Relaxed structures: Ti2Co2Pd

Films of Ti2Co2Pd with (101) faces were cut to different thicknesses. Each has the bulk's composition, and bare surfaces. Indices refer to the conventional cell of the ordered crystal (P4/mbm). The in-plane lattice was held at the bulk's, and all atoms relaxed.

The (101) surface of Ti2Co2Pd (P4/mbm), 5.3 Å film, relaxed in r2SCAN:
20
Lattice="6.7864 0 0 0 7.3731 0 0 0 17.8541" pbc="T T F"
Ti 5.633 2.071 6.596
Co 2.474 6.279 6.873
Pd 6.738 6.887 7.071
Co 4.18 0.429 7.182
Ti 1.126 4.34 7.5
Co 0.991 1.884 7.681
Ti 4.595 5.358 7.965
Pd 3.434 2.689 8.163
Co 5.958 3.291 8.584
Ti 2.197 0.025 8.789
Ti 5.59 0.818 9.065
Co 2.564 4.926 9.27
Pd 0.041 5.528 9.691
Ti 1.201 2.858 9.889
Co 4.385 6.332 10.173
Ti 4.519 3.876 10.354
Co 0.787 0.415 10.672
Pd 3.344 1.329 10.783
Co 5.867 1.938 10.981
Ti 2.24 6.146 11.258

The (101) surface of Ti2Co2Pd (P4/mbm), 5.3 Å film, relaxed in PBEsol:
20
Lattice="6.7343 0 0 0 7.3226 0 0 0 17.8541" pbc="T T F"
Ti 5.583 2.049 6.601
Co 2.442 6.218 6.873
Pd 6.675 6.835 7.085
Co 4.136 0.431 7.176
Ti 1.135 4.309 7.497
Co 0.998 1.854 7.685
Ti 4.565 5.323 7.962
Pd 3.413 2.679 8.174
Co 5.921 3.262 8.582
Ti 2.17 0.028 8.788
Ti 5.537 0.81 9.066
Co 2.554 4.898 9.273
Pd 0.046 5.481 9.68
Ti 1.198 2.838 9.892
Co 4.365 6.306 10.169
Ti 4.502 3.851 10.357
Co 0.769 0.407 10.679
Pd 3.308 1.326 10.769
Co 5.809 1.942 10.981
Ti 2.216 6.111 11.253

The (101) surface of Ti2Co2Pd (P4/mbm), 6.6 Å film, relaxed in r2SCAN:
25
Lattice="6.7864 0 0 0 7.3731 0 0 0 19.1765" pbc="T T F"
Ti 5.603 1.845 6.597
Co 2.377 6.371 6.944
Pd 6.671 6.918 7.134
Ti 1.212 4.335 7.368
Co 4.095 0.44 7.499
Co 1.119 1.785 7.657
Ti 4.548 5.362 7.797
Pd 3.465 2.786 8.111
Co 6.053 3.345 8.283
Ti 2.099 0.023 8.94
Co 2.494 4.946 9.201
Ti 5.626 0.99 9.3
Pd 0 5.667 9.588
Ti 1.161 2.971 9.876
Co 4.292 6.389 9.975
Ti 4.687 3.938 10.237
Co 0.734 0.616 10.894
Pd 3.321 1.175 11.065
Ti 2.239 5.973 11.38
Co 5.667 2.176 11.519
Co 2.691 3.521 11.678
Ti 5.574 6.999 11.809
Pd 0.116 4.417 12.043
Co 4.41 4.964 12.232
Ti 1.183 2.116 12.579

The (101) surface of Ti2Co2Pd (P4/mbm), 6.6 Å film, relaxed in PBEsol:
25
Lattice="6.7343 0 0 0 7.3226 0 0 0 19.1765" pbc="T T F"
Ti 5.656 1.972 6.593
Co 2.405 6.357 6.89
Pd 6.665 6.897 7.152
Co 4.142 0.517 7.276
Ti 1.148 4.302 7.381
Co 1.063 1.818 7.714
Ti 4.537 5.377 7.833
Pd 3.427 2.764 8.1
Co 5.979 3.348 8.408
Ti 2.23 0.049 8.883
Co 2.477 4.943 9.129
Ti 5.503 0.924 9.225
Pd 0 5.628 9.588
Ti 1.231 3.011 9.952
Co 4.257 6.314 10.047
Ti 4.504 3.885 10.294
Co 0.756 0.586 10.768
Pd 3.307 1.17 11.076
Ti 2.198 5.88 11.344
Co 5.672 2.116 11.462
Ti 5.586 6.955 11.795
Co 2.592 3.417 11.9
Pd 0.069 4.36 12.024
Co 4.329 4.9 12.287
Ti 1.078 1.962 12.583

The (101) surface of Ti2Co2Pd (P4/mbm), 7.9 Å film, relaxed in r2SCAN:
30
Lattice="6.7864 0 0 0 7.3731 0 0 0 20.4989" pbc="T T F"
Ti 5.628 2.091 6.636
Co 2.465 6.26 6.858
Pd 6.735 6.894 7.053
Co 4.196 0.361 7.342
Ti 1.094 4.293 7.448
Co 0.953 1.885 7.641
Ti 4.601 5.277 7.841
Pd 3.424 2.653 8.223
Co 5.932 3.339 8.566
Ti 2.141 7.369 8.767
Ti 5.748 0.908 9.128
Co 2.536 4.901 9.173
Pd 0.012 5.623 9.63
Co 4.259 6.535 9.805
Ti 1.173 2.963 9.983
Ti 4.566 4.117 10.516
Co 0.866 0.544 10.694
Pd 3.405 1.457 10.869
Co 5.929 2.178 11.326
Ti 2.355 6.171 11.371
Ti 5.535 7.083 11.732
Co 2.539 3.74 11.933
Pd 0.031 4.426 12.275
Ti 1.208 1.802 12.658
Co 4.346 5.194 12.858
Ti 4.487 2.786 13.051
Co 0.802 6.718 13.157
Pd 3.342 0.185 13.446
Co 5.859 0.819 13.641
Ti 2.235 4.989 13.863

The (101) surface of Ti2Co2Pd (P4/mbm), 7.9 Å film, relaxed in PBEsol:
30
Lattice="6.7343 0 0 0 7.3226 0 0 0 20.4989" pbc="T T F"
Ti 5.555 2.048 6.641
Co 2.43 6.227 6.869
Pd 6.671 6.844 7.076
Co 4.158 0.372 7.346
Ti 1.105 4.276 7.447
Co 0.968 1.871 7.636
Ti 4.566 5.228 7.824
Pd 3.406 2.641 8.252
Co 5.902 3.32 8.564
Ti 2.1 0.029 8.778
Ti 5.714 0.915 9.138
Co 2.518 4.875 9.175
Pd 0.014 5.587 9.628
Co 4.226 6.498 9.773
Ti 1.175 2.949 9.986
Ti 4.542 4.082 10.513
Co 0.859 0.533 10.726
Pd 3.381 1.444 10.871
Co 5.885 2.156 11.324
Ti 2.346 6.116 11.361
Ti 5.467 7.002 11.721
Co 2.535 3.711 11.935
Pd 0.039 4.389 12.247
Ti 1.199 1.803 12.674
Co 4.335 5.16 12.863
Ti 4.472 2.755 13.052
Co 0.791 6.659 13.153
Pd 3.304 0.186 13.423
Co 5.797 0.803 13.63
Ti 2.188 4.983 13.858

The (101) surface of Ti2Co2Pd (P4/mbm), 9.3 Å film, relaxed in r2SCAN:
35
Lattice="6.7864 0 0 0 7.3731 0 0 0 21.8213" pbc="T T F"
Ti 5.644 2.013 6.596
Co 2.433 6.315 6.902
Pd 6.721 6.876 7.092
Co 4.166 0.44 7.317
Ti 1.135 4.293 7.404
Co 1.017 1.821 7.634
Ti 4.583 5.361 7.865
Pd 3.443 2.713 8.181
Co 5.981 3.325 8.47
Ti 2.201 0.015 8.844
Ti 5.658 0.87 9.128
Co 2.503 4.938 9.172
Pd 6.784 5.614 9.621
Ti 1.234 2.942 9.894
Co 4.293 6.453 10.002
Ti 4.507 4.05 10.391
Co 0.818 0.528 10.71
Pd 3.393 1.412 10.911
Co 5.969 2.296 11.112
Ti 2.28 6.148 11.431
Co 2.493 3.745 11.819
Ti 5.552 7.256 11.928
Pd 0.002 4.583 12.201
Co 4.283 5.259 12.649
Ti 1.128 1.954 12.693
Ti 4.586 2.809 12.977
Co 0.806 6.873 13.351
Pd 3.344 0.111 13.64
Ti 2.203 4.836 13.956
Co 5.77 1.003 14.187
Ti 5.652 5.905 14.417
Co 2.62 2.384 14.504
Pd 0.066 3.321 14.729
Co 4.353 3.883 14.919
Ti 1.142 0.811 15.225

The (101) surface of Ti2Co2Pd (P4/mbm), 9.3 Å film, relaxed in PBEsol:
35
Lattice="6.7343 0 0 0 7.3226 0 0 0 21.8213" pbc="T T F"
Ti 5.611 2.039 6.596
Co 2.419 6.291 6.885
Pd 6.669 6.841 7.111
Co 4.152 0.482 7.247
Ti 1.143 4.298 7.417
Co 1.02 1.815 7.645
Ti 4.54 5.355 7.878
Pd 3.423 2.708 8.196
Co 5.94 3.322 8.485
Ti 2.208 0.04 8.828
Ti 5.574 0.869 9.11
Co 2.49 4.913 9.182
Pd 0.003 5.592 9.626
Ti 1.223 2.933 9.89
Co 4.266 6.403 10.029
Ti 4.494 4.014 10.398
Co 0.815 0.542 10.699
Pd 3.367 1.402 10.911
Co 5.92 2.263 11.122
Ti 2.24 6.113 11.423
Co 2.469 3.725 11.792
Ti 5.512 7.195 11.932
Pd 6.731 4.535 12.195
Co 4.244 5.214 12.64
Ti 1.16 1.936 12.712
Ti 4.526 2.765 12.993
Co 0.794 6.806 13.336
Pd 3.311 0.097 13.625
Ti 2.195 4.773 13.944
Co 5.714 0.989 14.176
Ti 5.591 5.829 14.404
Co 2.582 2.323 14.575
Pd 0.065 3.287 14.71
Co 4.316 3.836 14.937
Ti 1.124 0.766 15.225
